Relaxed structures from a DFT study of β-Ga2O3 (C2/m) with F on 1.67% of the O sites (9.5×10²⁰ cm⁻³); periodic array of neutral dopants, site beside 3 Ga (1 of them tetrahedral), at the undoped r2SCAN lattice

They can include metastable forms, forms that only their symmetry keeps from distorting, and reference structures, such as a clean host or a free molecule. Many lattices were held, and may come from another functional.

A doped cell (1 F, 40 Ga and 59 O atoms), relaxed in r2SCAN on the undoped crystal's lattice:
100
Lattice="4.7396 7.5993 5.6432 -4.7396 7.5993 -5.6432 -2.7772 0 11.2817" pbc="T T T"
Ga -4.028 7.596 -3.981
O -3.544 7.592 -2.209
Ga -3.923 6.079 -1.049
Ga -3.921 9.092 -1.05
O -2.062 12.175 -0.379
O -2.037 3.038 -0.342
O -2.024 6.079 -0.343
O -2.037 9.121 -0.342
O -4.098 7.594 0.348
Ga -2.225 4.557 1.05
Ga -2.225 7.602 1.05
Ga -2.191 10.623 1.066
O -0.29 1.519 1.385
O -0.306 4.543 1.408
O -0.306 7.616 1.408
O -0.29 10.64 1.385
O -0.292 13.679 1.369
Ga 0.642 6.079 1.471
Ga 0.723 3.032 1.68
Ga -5.426 7.596 1.665
Ga 0.723 9.127 1.68
Ga 0.712 12.163 1.662
O -2.572 3.047 2.214
O -2.571 6.079 2.204
O -2.572 9.112 2.214
O -2.573 12.163 2.187
F 1.183 6.079 3.327
O -4.944 7.598 3.436
O 1.196 12.167 3.435
O 1.179 3.044 3.461
O 1.179 9.115 3.461
Ga -2.09 3.041 3.984
Ga -2.1 6.079 3.976
Ga -2.09 9.118 3.984
Ga -2.094 12.16 3.968
O -1.066 4.569 4.239
O -1.066 7.59 4.239
O -1.089 1.518 4.259
O -1.089 10.641 4.259
O -1.09 13.679 4.251
Ga -5.31 6.079 4.592
Ga -5.312 9.111 4.601
Ga 0.818 10.666 4.593
Ga 0.779 4.458 4.711
Ga 0.779 7.701 4.711
O -3.418 3.043 5.293
O -3.417 6.079 5.288
O 2.678 7.583 5.264
O -3.418 9.116 5.293
O -3.423 12.16 5.283
O 0.632 6.079 5.922
O 0.639 3.009 6.029
O -5.478 7.598 5.989
O 0.639 9.15 6.029
O 0.641 12.164 5.991
Ga -3.593 4.556 6.685
Ga 2.551 6.079 6.677
Ga -3.593 7.603 6.685
Ga 2.548 9.135 6.71
Ga -3.603 10.644 6.688
O -1.699 1.507 7.023
O -1.677 4.556 7.002
O -1.677 7.603 7.002
O -1.699 10.652 7.023
O -1.687 13.679 7.019
Ga -0.71 3.024 7.328
Ga -0.686 6.079 7.289
Ga -0.71 9.135 7.328
Ga -0.686 12.162 7.309
O -3.957 3.039 7.849
O -3.954 6.079 7.834
O 2.166 7.596 7.83
O -3.957 9.12 7.849
O -3.987 12.171 7.843
O -0.203 3.028 9.085
O -0.195 6.079 9.055
O -0.203 9.131 9.085
O -0.204 12.16 9.079
Ga -3.481 3.043 9.625
Ga -3.49 6.079 9.602
Ga 2.646 7.598 9.611
Ga -3.481 9.116 9.625
Ga -3.477 12.156 9.609
O -2.483 1.52 9.91
O -2.478 4.565 9.916
O -2.478 7.594 9.916
O -2.483 10.639 9.91
O -2.483 13.679 9.904
Ga -0.559 4.553 10.211
Ga -0.559 7.605 10.211
Ga -0.572 10.648 10.244
O 1.317 7.598 10.926
O -0.743 3.042 11.636
O -0.727 6.079 11.595
O -0.743 9.117 11.636
O -0.739 12.161 11.632
Ga 1.157 6.079 12.322
Ga 1.137 9.114 12.331
O 0.753 7.587 13.486
Ga 1.263 7.602 15.252

A doped cell (1 F, 40 Ga and 59 O atoms), relaxed in r2SCAN on the undoped crystal's lattice:
100
Lattice="4.7396 7.5993 5.6432 -4.7396 7.5993 -5.6432 -2.7772 0 11.2817" pbc="T T T"
Ga -4.044 7.597 -3.981
O -3.56 7.599 -2.211
Ga -3.915 6.079 -1.058
Ga -3.921 9.119 -1.065
O -2.035 3.036 -0.357
O -2.023 6.079 -0.357
O -2.035 9.123 -0.357
O -2.038 12.157 -0.343
O -4.085 7.6 0.34
Ga -2.218 4.55 1.031
Ga -2.218 7.609 1.031
Ga -2.205 10.638 1.052
O -0.295 1.522 1.373
O -0.303 4.538 1.357
O -0.303 7.62 1.357
O -0.295 10.637 1.373
O -0.306 13.679 1.379
Ga 0.719 3.031 1.657
Ga -5.386 7.609 1.672
Ga 0.719 9.128 1.657
Ga 0.696 12.161 1.662
Ga 0.522 6.079 1.814
O -2.573 3.042 2.199
O -2.528 6.079 2.199
O -2.573 9.117 2.199
O -2.586 12.158 2.214
O 1.183 3.049 3.432
O -4.92 7.586 3.442
O 1.183 9.11 3.432
O 1.18 12.159 3.432
O 1.193 6.079 3.484
Ga -2.098 3.042 3.972
Ga -2.112 6.079 3.992
Ga -2.098 9.117 3.972
Ga -2.094 12.163 3.984
O -1.101 1.518 4.268
O -1.093 4.563 4.26
O -1.093 7.596 4.26
O -1.101 10.641 4.268
O -1.094 13.679 4.277
Ga 0.811 4.546 4.627
Ga -5.316 6.079 4.603
Ga 0.811 7.613 4.627
Ga -5.308 9.089 4.596
Ga 0.819 10.639 4.578
O -3.422 3.034 5.296
O -3.427 6.079 5.309
O 2.702 7.601 5.301
O -3.422 9.125 5.296
O -3.472 12.213 5.285
O 0.646 3.03 5.982
O 0.639 6.079 6.016
O -5.482 7.597 5.995
O 0.646 9.129 5.982
O 0.655 12.158 5.983
Ga -3.596 4.559 6.7
Ga 2.528 6.079 6.7
Ga -3.596 7.6 6.7
Ga 2.535 9.12 6.696
Ga -3.605 10.642 6.692
O -1.697 1.493 7.006
O -1.685 4.553 7.039
O -1.685 7.606 7.039
O -1.697 10.666 7.006
O -1.627 13.679 7.025
Ga -0.7 3.017 7.266
Ga -0.693 6.079 7.318
Ga -0.7 9.142 7.266
Ga -0.647 12.149 7.315
O -3.962 3.033 7.85
O -3.962 9.126 7.85
O -3.967 12.183 7.829
O -3.944 6.079 7.859
O 2.153 7.601 7.857
O -0.18 2.98 9.033
O -0.18 9.179 9.033
O -0.26 6.079 9.125
O -0.18 12.172 9.085
Ga -3.478 3.034 9.623
Ga -3.455 6.079 9.629
Ga 2.646 7.595 9.627
Ga -3.478 9.125 9.623
Ga -3.495 12.162 9.617
O -2.475 1.509 9.889
O -2.456 4.55 9.919
O -2.456 7.609 9.919
O -2.475 10.649 9.889
O -2.483 13.679 9.891
Ga -0.551 4.465 10.134
Ga -0.551 7.694 10.134
Ga -0.568 10.669 10.239
O 1.267 7.546 10.928
O -0.739 3.05 11.609
O -0.739 9.109 11.609
O -0.743 12.162 11.639
F -0.852 6.079 11.752
Ga 1.134 9.117 12.335
Ga 1.256 6.079 12.356
O 0.772 7.575 13.472
Ga 1.245 7.596 15.26
